Relaxed structures: LuSeO3F

In LuSeO3F, one O atom in 12 (3-fold site) was replaced by H or Br. All runs used one cell of 24 atoms, in which the atoms and the lattice relaxed.

LuSeO3F (P21/m), relaxed in r2SCAN+D3(BJ)-ATM:
{"group": "P2_1/m", "cell": {"a": 4.294, "b": 6.875, "c": 6.462, "beta": 95.68}, "sites": [["F", "2e", 0.4617, 0.25, 0.8625], ["Lu", "2e", 0.039, 0.75, 0.1287], ["O", "2e", 0.0845, 0.75, 0.4742], ["O", "4f", 0.0528, 0.0722, 0.1803], ["Se", "2e", 0.183, 0.25, 0.3557]]}

LuSeO3F (P21/m), relaxed in HISS:
{"group": "P2_1/m", "cell": {"a": 4.325, "b": 6.878, "c": 6.464, "beta": 95.1}, "sites": [["F", "2e", 0.4631, 0.25, 0.8636], ["Lu", "2e", 0.0383, 0.75, 0.1314], ["O", "2e", 0.0728, 0.75, 0.4757], ["O", "4f", 0.0545, 0.074, 0.1807], ["Se", "2e", 0.183, 0.25, 0.3503]]}

H substituting for O (3-fold site) in LuSeO3F (P21/m), 1 in 12, spin-polarized, relaxed in HSE06:
24
Lattice="3.7423 0.0638 6.4972 -4.312 6.891 0.0455 -4.3375 -6.9059 -0.078" pbc="T T T"
F -6.44 -1.716 0.803
Lu -4.27 -1.742 0.789
Lu -4.255 5.165 0.844
F -2.114 -1.724 0.857
H 0.079 0.413 0.996
O -4.194 -3.995 1.068
O -4.232 0.486 1.175
O -4.161 2.927 1.193
Se -3.726 1.685 2.286
Se -3.582 -4.859 2.425
O -4.327 -1.771 3.022
O 0.012 -1.641 3.021
O -4.935 1.724 3.42
O -0.584 1.832 3.471
Se -1.176 -1.653 4.18
Se -1.191 5.21 4.242
O -0.716 -2.897 5.262
O -5.011 -0.486 5.26
O -0.677 -0.456 5.301
O -0.76 3.994 5.368
Lu -0.665 -5.156 5.619
F -2.814 1.72 5.632
Lu -0.664 1.772 5.685
F 1.517 1.753 5.657

H substituting for O (3-fold site) in LuSeO3F (P21/m), 1 in 12, spin-polarized, relaxed in r2SCAN:
24
Lattice="3.7178 0.0513 6.4773 -4.2959 6.8674 0.0394 -4.3047 -6.872 -0.0673" pbc="T T T"
F -6.402 -1.698 0.8
Lu -4.243 -1.733 0.778
Lu -4.237 5.148 0.825
F -2.097 -1.71 0.858
H 0.103 0.413 1.008
O -4.173 -3.967 1.07
O -4.204 0.48 1.172
O -4.145 2.93 1.187
Se -3.693 1.686 2.292
Se -3.552 -4.848 2.432
O -4.298 -1.755 3.006
O 0.019 -1.633 3
O -4.911 1.719 3.427
O -0.602 1.806 3.466
Se -1.184 -1.654 4.155
Se -1.208 5.184 4.212
O -0.709 -2.901 5.247
O -4.993 -0.475 5.258
O -0.679 -0.455 5.29
O -0.765 3.964 5.347
Lu -0.658 -5.138 5.622
F -2.803 1.705 5.621
F 1.503 1.735 5.647
Lu -0.665 1.756 5.674

H substituting for O (3-fold site) in LuSeO3F (P21/m), 1 in 12, spin-polarized, relaxed in r2SCAN+D3(BJ)-ATM:
24
Lattice="3.6864 0.0464 6.4385 -4.2884 6.8532 0.0505 -4.292 -6.8548 -0.0482" pbc="T T T"
F -6.387 -1.684 0.829
Lu -4.232 -1.727 0.789
Lu -4.228 5.14 0.834
F -2.091 -1.708 0.867
H 0.1 0.415 1.017
O -4.162 -3.956 1.085
O -4.181 0.48 1.183
O -4.128 2.928 1.198
Se -3.685 1.686 2.307
Se -3.547 -4.84 2.446
O -4.286 -1.75 3.015
O 0.022 -1.629 2.994
O -4.918 1.715 3.425
O -0.621 1.784 3.444
Se -1.2 -1.655 4.128
Se -1.224 5.172 4.183
O -0.735 -2.898 5.225
O -5.003 -0.473 5.254
O -0.713 -0.456 5.269
O -0.795 3.951 5.32
Lu -0.679 -5.128 5.606
F -2.822 1.697 5.611
F 1.475 1.726 5.609
Lu -0.688 1.749 5.651

H substituting for O (3-fold site) in LuSeO3F (P21/m), 1 in 12, spin-polarized, relaxed in HISS:
24
Lattice="3.7413 0.0726 6.4653 -4.297 6.8465 0.047 -4.3441 -6.875 -0.0827" pbc="T T T"
F -6.435 -1.707 0.791
Lu -4.267 -1.738 0.784
F -2.112 -1.72 0.844
Lu -4.241 5.136 0.844
H 0.063 0.409 0.988
O -4.171 -3.983 1.069
O -4.213 0.479 1.178
O -4.128 2.903 1.193
Se -3.705 1.67 2.274
Se -3.565 -4.828 2.416
O -4.346 -1.784 3.003
O -0.011 -1.644 3.01
O -4.902 1.717 3.401
O -0.552 1.835 3.453
Se -1.189 -1.642 4.161
Se -1.19 5.184 4.223
O -0.743 -2.877 5.232
O -5.004 -0.492 5.214
O -0.685 -0.454 5.265
O -0.776 3.977 5.338
Lu -0.672 -5.127 5.589
F -2.808 1.705 5.605
F 1.517 1.746 5.622
Lu -0.661 1.765 5.657

Br substituting for O (3-fold site) in LuSeO3F (P21/m), 1 in 12, spin-polarized, relaxed in HSE06:
24
Lattice="4.0269 0.0481 6.7322 -4.3056 7.0734 -0.1589 -4.3549 -7.1045 -0.2396" pbc="T T T"
F -2.123 -2.109 0.539
F -6.435 -1.805 0.51
Lu -4.246 -1.757 0.572
Lu -4.22 5.091 0.65
O -4.098 -4.008 0.893
O -4.314 0.48 0.95
O -4.377 2.896 0.945
Br -0.931 0.394 1.572
Se -3.813 1.698 2.044
Se -3.113 -4.57 2.172
O -4.199 -1.749 2.821
O 0.265 -2.086 3.066
O -4.938 1.682 3.277
O 0.162 2.169 3.603
Se -0.898 -1.772 4.21
Se -0.885 5.418 4.359
O -4.566 -0.526 5.194
O -0.293 -0.522 5.243
O -0.552 -2.995 5.357
O -0.394 4.112 5.364
F -2.562 1.745 5.468
Lu -0.388 1.789 5.648
Lu -0.451 -5.258 5.671
F 1.766 1.886 5.876

Br substituting for O (3-fold site) in LuSeO3F (P21/m), 1 in 12, spin-polarized, relaxed in PBEsol:
24
Lattice="3.9963 0.029 6.6849 -4.2576 6.9939 -0.1866 -4.3193 -7.0312 -0.2197" pbc="T T T"
F -2.112 -2.078 0.459
F -6.388 -1.777 0.487
Lu -4.218 -1.742 0.533
Lu -4.187 5.05 0.604
O -4.075 -3.974 0.897
O -4.298 0.462 0.912
O -4.414 2.881 0.9
Br -0.97 0.369 1.673
Se -3.801 1.692 2.026
Se -2.972 -4.503 2.136
O -4.129 -1.714 2.771
O 0.325 -2.137 3.023
O -4.948 1.639 3.272
O 0.341 2.077 3.604
Se -0.886 -1.782 4.134
Se -0.88 5.36 4.287
O -4.524 -0.514 5.194
O -0.276 -0.521 5.196
O -0.564 -3.005 5.323
O -0.368 4.031 5.285
F -2.534 1.711 5.387
Lu -0.378 1.743 5.592
Lu -0.458 -5.226 5.691
F 1.745 1.857 5.956

Br substituting for O (3-fold site) in LuSeO3F (P21/m), 1 in 12, spin-polarized, relaxed in r2SCAN:
24
Lattice="4.0275 0.0041 6.717 -4.3077 7.044 -0.2038 -4.2968 -7.0366 -0.2281" pbc="T T T"
F -2.1 -2.107 0.443
F -6.385 -1.76 0.468
Lu -4.205 -1.72 0.538
Lu -4.217 5.085 0.594
O -4.079 -3.964 0.906
O -4.302 0.496 0.918
O -4.424 2.912 0.898
Br -0.981 0.36 1.64
Se -3.815 1.733 2.017
Se -2.99 -4.499 2.134
O -4.132 -1.697 2.776
O 0.309 -2.126 3.041
O -4.943 1.677 3.262
O 0.307 2.087 3.601
Se -0.873 -1.803 4.177
Se -0.886 5.367 4.304
O -4.515 -0.503 5.176
O -0.268 -0.531 5.209
O -0.507 -3.015 5.346
O -0.352 4.052 5.294
F -2.536 1.734 5.42
Lu -0.372 1.747 5.609
Lu -0.416 -5.249 5.702
F 1.758 1.861 5.947

Br substituting for O (3-fold site) in LuSeO3F (P21/m), 1 in 12, spin-polarized, relaxed in r2SCAN+D3(BJ)-ATM:
24
Lattice="4.0133 -0.0137 6.6951 -4.3106 7.0286 -0.211 -4.2641 -6.9991 -0.2193" pbc="T T T"
F -2.08 -2.118 0.41
F -6.35 -1.733 0.464
Lu -4.174 -1.7 0.535
Lu -4.209 5.083 0.585
O -4.072 -3.944 0.917
O -4.303 0.509 0.917
O -4.431 2.92 0.895
Br -1.019 0.342 1.654
Se -3.818 1.744 2.016
Se -2.958 -4.479 2.124
O -4.091 -1.672 2.768
O 0.337 -2.12 3.034
O -4.954 1.681 3.254
O 0.326 2.049 3.589
Se -0.859 -1.803 4.157
Se -0.888 5.341 4.277
O -4.498 -0.489 5.165
O -0.262 -0.53 5.19
O -0.494 -3.011 5.328
O -0.341 4.03 5.261
F -2.54 1.736 5.394
Lu -0.383 1.735 5.589
Lu -0.412 -5.235 5.698
F 1.737 1.856 5.955

Br substituting for O (3-fold site) in LuSeO3F (P21/m), 1 in 12, spin-polarized, relaxed in HISS:
24
Lattice="4.0384 0.0244 6.6956 -4.3136 7.0344 -0.1853 -4.3358 -7.0479 -0.2325" pbc="T T T"
F -2.115 -2.091 0.506
F -6.424 -1.773 0.48
Lu -4.236 -1.734 0.562
Lu -4.226 5.069 0.622
O -4.067 -3.979 0.897
O -4.294 0.489 0.936
O -4.392 2.885 0.919
Br -0.941 0.385 1.608
Se -3.813 1.71 2.009
Se -3.039 -4.522 2.131
O -4.204 -1.734 2.795
O 0.263 -2.097 3.048
O -4.927 1.677 3.237
O 0.282 2.136 3.581
Se -0.893 -1.784 4.182
Se -0.902 5.369 4.314
O -4.572 -0.526 5.147
O -0.294 -0.536 5.189
O -0.542 -2.99 5.323
O -0.406 4.071 5.297
F -2.55 1.722 5.417
Lu -0.374 1.76 5.586
Lu -0.433 -5.238 5.654
F 1.768 1.862 5.894
